Relaxed structures: Ga3Al2As5

In Ga3Al2As5, one As atom in 15 (site 1 of 5) was replaced by Si, P or Sn. All runs used one cell of 30 atoms, in which the atoms and the lattice relaxed.

Ga3Al2As5 (Cm), relaxed in PBEsol (VASP):
{"group": "Cm", "cell": {"a": 6.946, "b": 4.011, "c": 16.512, "beta": 98.05}, "sites": [["Al", "2a", 0.1999, 0, 0.6004], ["Al", "2a", 0.4001, 0, 0.2002], ["As", "2a", 0.0498, 0.5, 0.6501], ["As", "2a", 0.1502, 0, 0.45], ["As", "2a", 0.25, 0.5, 0.2498], ["As", "2a", 0.3498, 0, 0.0498], ["As", "2a", 0.4501, 0.5, 0.85], ["Ga", "2a", 0.1001, 0.5, 0.8002], ["Ga", "2a", 0.3002, 0.5, 0.3998], ["Ga", "2a", 0.4998, 0.5, 0.9997]]}

Si substituting for As (site 1 of 5) in Ga3Al2As5 (Cm), 1 in 15, relaxed in r2SCAN (VASP):
30
Lattice="-6.0156 -3.4731 -0.0018 6.0182 -3.4776 0.0009 2.0088 1.1598 16.3212" pbc="T T T"
Ga -2.011 -3.478 0.015
Ga 2 -3.48 0.016
Ga -0.007 -0.004 0.059
Si 0 0 2.444
As -2.006 -3.475 2.468
As 2.006 -3.478 2.469
Ga -0.004 -4.693 3.234
Ga -1.96 -1.131 3.234
Ga 1.952 -1.134 3.235
As 0.006 -4.623 5.712
As -2.007 -1.159 5.712
As 2.018 -1.161 5.713
Al -4.012 -2.316 6.505
Al 0.005 -2.308 6.509
Al 4.022 -2.319 6.51
As -4.004 -2.312 8.972
As 0.008 -2.312 8.975
As 4.02 -2.315 8.976
Ga -1.998 -3.471 9.79
Ga 2.013 -3.473 9.79
Ga 0.007 0.004 9.794
As -2.001 -3.471 12.248
As 2.012 -3.475 12.249
As 0.006 0.004 12.252
Al 0.004 -4.63 13.054
Al -2 -1.155 13.054
Al 2.01 -1.16 13.055
As 0.005 -4.637 15.506
As -2.011 -1.161 15.506
As 2.005 -1.155 15.507

Si substituting for As (site 1 of 5) in Ga3Al2As5 (Cm), 1 in 15, relaxed in PBEsol (VASP):
30
Lattice="-6.0143 -3.4723 -0.0015 6.0173 -3.4776 0.0007 2.0077 1.1592 16.3014" pbc="T T T"
Ga -2.007 -3.476 0.019
Ga 2.004 -3.478 0.019
Ga -0.004 -0.002 0.062
Si 0.003 0.002 2.445
As -2.002 -3.473 2.469
As 2.009 -3.475 2.47
Ga 0 -4.691 3.222
Ga -1.956 -1.129 3.221
Ga 1.954 -1.132 3.223
As 0.004 -4.623 5.696
As -2.01 -1.16 5.695
As 2.016 -1.163 5.697
Al -4.015 -2.318 6.496
Al 0.002 -2.308 6.499
Al 4.019 -2.321 6.5
As -4.005 -2.312 8.964
As 0.006 -2.312 8.967
As 4.018 -2.316 8.968
Ga -2 -3.471 9.776
Ga 2.011 -3.474 9.777
Ga 0.005 0.003 9.781
As -2.003 -3.472 12.231
As 2.009 -3.476 12.232
As 0.004 0.002 12.235
Al 0.001 -4.631 13.042
Al -2.002 -1.156 13.043
Al 2.007 -1.162 13.043
As 0.008 -4.636 15.496
As -2.009 -1.16 15.497
As 2.007 -1.153 15.497

P substituting for As (site 1 of 5) in Ga3Al2As5 (Cm), 1 in 15, relaxed in r2SCAN (VASP):
30
Lattice="-6.0012 -3.4648 0.0002 6.0019 -3.4661 -0.0001 1.9999 1.1547 16.3142" pbc="T T T"
Ga -2.005 -3.468 0.009
Ga 1.996 -3.468 0.008
Ga -0.004 -0.002 0.072
As -2.002 -3.466 2.449
As 1.999 -3.467 2.449
P -0.001 -0.001 2.449
Ga -0.002 -4.678 3.237
Ga -1.953 -1.128 3.237
Ga 1.95 -1.129 3.237
As 0.002 -4.628 5.695
As -1.994 -1.151 5.695
As 1.995 -1.151 5.695
Al -3.997 -2.308 6.508
Al 0.001 -2.312 6.506
Al 4 -2.309 6.506
As -3.995 -2.307 8.965
As 0.003 -2.312 8.961
As 4.001 -2.308 8.961
Ga -1.996 -3.464 9.795
Ga 2.004 -3.462 9.795
Ga 0.002 0.001 9.787
As -1.994 -3.466 12.25
As 2.003 -3.46 12.249
As -0.002 -0.001 12.244
Al 0.008 -4.624 13.059
Al -2.004 -1.157 13.059
Al 2.001 -1.147 13.059
As 0.006 -4.629 15.515
As -2.014 -1.163 15.514
As 1.995 -1.147 15.515

P substituting for As (site 1 of 5) in Ga3Al2As5 (Cm), 1 in 15, relaxed in PBEsol (VASP):
30
Lattice="-5.9984 -3.4632 0.0005 5.9994 -3.4649 -0.0003 1.9984 1.1538 16.3079" pbc="T T T"
Ga -2 -3.465 0.01
Ga 1.999 -3.465 0.009
Ga -0.001 -0.001 0.076
As -1.998 -3.464 2.449
As 2.001 -3.463 2.448
P 0.001 0.001 2.447
Ga 0.002 -4.678 3.232
Ga -1.947 -1.124 3.231
Ga 1.949 -1.124 3.231
As 0 -4.627 5.687
As -1.995 -1.152 5.686
As 1.992 -1.151 5.686
Al -3.998 -2.308 6.507
Al -0.001 -2.313 6.504
Al 3.995 -2.309 6.503
As -3.996 -2.307 8.966
As 0 -2.313 8.961
As 3.997 -2.308 8.96
Ga -1.998 -3.465 9.791
Ga 2 -3.462 9.791
Ga -0.001 -0.001 9.782
As -1.994 -3.467 12.242
As 2 -3.459 12.242
As -0.005 -0.003 12.235
Al 0.007 -4.624 13.057
Al -2.006 -1.158 13.057
Al 1.998 -1.147 13.057
As 0.009 -4.627 15.515
As -2.012 -1.162 15.515
As 1.997 -1.144 15.515

Sn substituting for As (site 1 of 5) in Ga3Al2As5 (Cm), 1 in 15, relaxed in r2SCAN (VASP):
30
Lattice="-6.0404 -3.4874 -0.0003 6.0422 -3.4906 0.0002 2.0141 1.1628 16.5071" pbc="T T T"
Sn 0.003 0.002 2.435
As -2.014 -3.487 2.472
As 2.015 -3.492 2.473
Ga -0.002 -4.567 3.374
Ga -2.085 -1.204 3.374
Ga 2.087 -1.209 3.374
As 0 -4.628 5.833
As -2.031 -1.173 5.833
As 2.034 -1.176 5.833
Al -4.037 -2.331 6.629
Al 0.001 -2.315 6.638
Al 4.038 -2.333 6.638
As -4.028 -2.326 9.085
As 0.006 -2.316 9.097
As 4.04 -2.327 9.097
Ga -2.011 -3.483 9.905
Ga 2.02 -3.491 9.905
Ga 0.009 0.005 9.924
As -2.023 -3.482 12.364
As 2.015 -3.501 12.364
As 0.011 0.006 12.377
Al -0.015 -4.641 13.167
Al -2 -1.155 13.166
Al 2.016 -1.183 13.167
As -0.021 -4.643 15.621
As -1.999 -1.154 15.62
As 2.011 -1.187 15.622
Ga -4.03 -2.327 16.383
Ga -0.004 -2.328 16.487
Ga 4.024 -2.33 16.487

Sn substituting for As (site 1 of 5) in Ga3Al2As5 (Cm), 1 in 15, relaxed in PBEsol (VASP):
30
Lattice="-6.0386 -3.4864 0 6.0408 -3.4902 0 2.0128 1.1621 16.4843" pbc="T T T"
Sn 0.002 0.001 2.435
As -2.014 -3.487 2.471
As 2.014 -3.491 2.471
Ga -0.002 -4.567 3.361
Ga -2.086 -1.204 3.361
Ga 2.085 -1.209 3.361
As -0.001 -4.627 5.817
As -2.032 -1.173 5.816
As 2.033 -1.178 5.817
Al -4.038 -2.332 6.616
Al 0 -2.313 6.626
Al 4.037 -2.334 6.626
As -4.029 -2.326 9.074
As 0.005 -2.315 9.089
As 4.039 -2.328 9.089
Ga -2.012 -3.483 9.888
Ga 2.018 -3.492 9.888
Ga 0.009 0.005 9.91
As -2.023 -3.481 12.344
As 2.015 -3.502 12.344
As 0.012 0.007 12.36
Al -0.016 -4.639 13.152
Al -1.999 -1.154 13.152
Al 2.016 -1.184 13.152
As -0.02 -4.641 15.609
As -1.997 -1.153 15.609
As 2.012 -1.187 15.609
Ga -4.03 -2.327 16.363
Ga -0.002 -2.326 16.472
Ga 4.025 -2.329 16.472
